Relaxed structures: TaNb3C2N2

Films of TaNb3C2N2 with (11-20) faces were cut to different thicknesses. Each has the bulk's composition, and bare surfaces. Indices refer to the conventional cell of the ordered crystal (P-6m2). The in-plane lattice was held at the bulk's, and all atoms relaxed.

The (11-20) surface of TaNb3C2N2 (P-6m2), 4.5 Å film, relaxed in r2SCAN:
24
Lattice="10.9508 0 0 0 5.2514 0 0 0 16.0169" pbc="T T F"
C 1.392 2.659 6.504
C 9.559 2.659 6.504
Nb 2.722 1.173 6.616
Nb 8.229 1.173 6.616
N 4.143 2.587 6.614
N 6.808 2.587 6.614
Nb 5.475 4.032 6.639
Ta 0 4.156 6.624
C 1.377 0.033 8.008
C 9.574 0.033 8.008
Nb 5.475 1.555 8.008
Ta 0 1.693 8.008
Nb 2.682 3.633 8.008
Nb 8.269 3.633 8.008
N 4.151 5.192 8.008
N 6.799 5.192 8.008
Nb 2.722 1.173 9.401
Nb 8.229 1.173 9.401
N 4.143 2.587 9.403
N 6.808 2.587 9.403
Nb 5.475 4.032 9.378
Ta 0 4.156 9.392
C 1.392 2.659 9.513
C 9.559 2.659 9.513

The (11-20) surface of TaNb3C2N2 (P-6m2), 4.5 Å film, relaxed in PBEsol:
24
Lattice="10.8497 0 0 0 5.2254 0 0 0 16.0169" pbc="T T F"
C 1.377 2.645 6.51
C 9.473 2.645 6.51
Nb 2.703 1.143 6.622
Nb 8.147 1.143 6.622
N 4.101 2.574 6.616
N 6.749 2.574 6.616
Ta 0 4.16 6.623
Nb 5.425 4.029 6.652
C 1.362 0.034 8.008
C 9.488 0.034 8.008
Nb 5.425 1.551 8.008
Ta 0 1.697 8.008
Nb 2.662 3.608 8.008
Nb 8.188 3.608 8.008
N 4.102 5.172 8.008
N 6.748 5.172 8.008
Nb 2.703 1.143 9.395
Nb 8.147 1.143 9.395
N 4.101 2.574 9.401
N 6.749 2.574 9.401
Nb 5.425 4.029 9.364
Ta 0 4.16 9.394
C 1.377 2.645 9.507
C 9.473 2.645 9.507

The (11-20) surface of TaNb3C2N2 (P-6m2), 6.0 Å film, relaxed in r2SCAN:
32
Lattice="10.9508 0 0 0 5.2514 0 0 0 17.5253" pbc="T T F"
C 1.388 2.662 6.509
C 9.563 2.662 6.509
Nb 2.684 1.161 6.589
Nb 8.266 1.161 6.589
N 4.129 2.606 6.63
N 6.821 2.606 6.63
Ta 0 4.166 6.608
Nb 5.475 4.064 6.669
C 1.394 0.029 7.921
C 9.557 0.029 7.921
Nb 5.475 1.616 7.985
Ta 0 1.706 7.953
Nb 2.697 3.578 7.984
Nb 8.254 3.578 7.984
N 4.141 5.194 7.961
N 6.81 5.194 7.961
Nb 2.697 0.952 9.542
Nb 8.254 0.952 9.542
Nb 5.475 4.242 9.54
N 4.141 2.568 9.564
N 6.81 2.568 9.564
C 1.394 2.654 9.604
C 9.557 2.654 9.604
Ta 0 4.332 9.572
Nb 5.475 1.438 10.856
Ta 0 1.54 10.918
Nb 2.684 3.787 10.936
Nb 8.266 3.787 10.936
N 4.129 5.232 10.896
N 6.821 5.232 10.896
C 1.388 0.036 11.016
C 9.563 0.036 11.016

The (11-20) surface of TaNb3C2N2 (P-6m2), 6.0 Å film, relaxed in PBEsol:
32
Lattice="10.8497 0 0 0 5.2254 0 0 0 17.5253" pbc="T T F"
C 1.37 2.641 6.51
C 9.479 2.641 6.51
Nb 2.676 1.13 6.608
Nb 8.174 1.13 6.608
N 4.089 2.592 6.625
N 6.761 2.592 6.625
Ta 0 4.166 6.606
Nb 5.425 4.063 6.681
C 1.376 0.026 7.946
C 9.473 0.026 7.946
Nb 5.425 1.615 7.986
Ta 0 1.705 7.967
Nb 2.674 3.561 7.983
Nb 8.175 3.561 7.983
N 4.1 5.178 7.976
N 6.75 5.178 7.976
Nb 2.674 0.948 9.543
Nb 8.175 0.948 9.543
N 4.1 2.565 9.55
N 6.75 2.565 9.55
Nb 5.425 4.228 9.539
C 1.376 2.638 9.579
C 9.473 2.638 9.579
Ta 0 4.317 9.558
Nb 5.425 1.45 10.844
Ta 0 1.554 10.919
Nb 2.676 3.742 10.918
Nb 8.174 3.742 10.918
N 4.089 5.205 10.9
N 6.761 5.205 10.9
C 1.37 0.028 11.015
C 9.479 0.028 11.015

The (11-20) surface of TaNb3C2N2 (P-6m2), 7.5 Å film, relaxed in r2SCAN:
40
Lattice="10.9508 0 0 0 5.2514 0 0 0 19.0337" pbc="T T F"
C 1.411 2.66 6.486
C 9.54 2.66 6.486
Nb 2.701 1.156 6.57
Nb 8.249 1.156 6.57
N 4.143 2.609 6.645
N 6.808 2.609 6.645
Ta 0 4.158 6.574
Nb 5.475 4.076 6.661
C 1.382 0.025 7.906
C 9.569 0.025 7.906
Ta 0 1.734 7.924
Nb 5.475 1.637 8.03
Nb 2.689 3.571 8.005
Nb 8.262 3.571 8.005
N 4.135 5.208 8.006
N 6.815 5.208 8.006
Nb 2.69 0.922 9.517
Nb 8.26 0.922 9.517
C 1.374 2.647 9.517
N 4.137 2.558 9.517
N 6.814 2.558 9.517
C 9.577 2.647 9.517
Ta 0 4.342 9.517
Nb 5.475 4.301 9.517
Nb 5.475 1.637 11.004
Nb 2.689 3.571 11.029
Nb 8.262 3.571 11.029
N 4.135 5.208 11.028
N 6.815 5.208 11.028
C 1.382 0.025 11.128
C 9.569 0.025 11.128
Ta 0 1.734 11.11
N 4.143 2.609 12.389
N 6.808 2.609 12.389
Nb 5.475 4.076 12.373
Nb 2.701 1.156 12.464
Nb 8.249 1.156 12.464
C 1.411 2.66 12.548
C 9.54 2.66 12.548
Ta 0 4.158 12.46

The (11-20) surface of TaNb3C2N2 (P-6m2), 7.5 Å film, relaxed in PBEsol:
40
Lattice="10.8497 0 0 0 5.2254 0 0 0 19.0337" pbc="T T F"
C 1.396 2.642 6.484
C 9.454 2.642 6.484
Nb 2.702 1.122 6.585
Nb 8.148 1.122 6.585
N 4.103 2.592 6.646
N 6.747 2.592 6.646
Ta 0 4.162 6.575
Nb 5.425 4.078 6.677
C 1.364 0.026 7.932
C 9.486 0.026 7.932
Ta 0 1.74 7.941
Nb 5.425 1.63 8.031
Nb 2.661 3.549 8
Nb 8.189 3.549 8
N 4.091 5.185 8.023
N 6.759 5.185 8.023
Nb 2.671 0.912 9.517
Nb 8.179 0.912 9.517
C 1.363 2.636 9.517
N 4.099 2.552 9.517
N 6.751 2.552 9.517
C 9.487 2.636 9.517
Ta 0 4.349 9.517
Nb 5.425 4.277 9.517
Nb 5.425 1.63 11.002
Nb 2.661 3.549 11.033
Nb 8.189 3.549 11.033
N 4.091 5.185 11.01
N 6.759 5.185 11.01
C 1.364 0.026 11.102
C 9.486 0.026 11.102
Ta 0 1.74 11.093
Nb 2.702 1.122 12.449
Nb 8.148 1.122 12.449
N 4.103 2.592 12.388
N 6.747 2.592 12.388
Nb 5.425 4.078 12.357
Ta 0 4.162 12.458
C 1.396 2.642 12.55
C 9.454 2.642 12.55
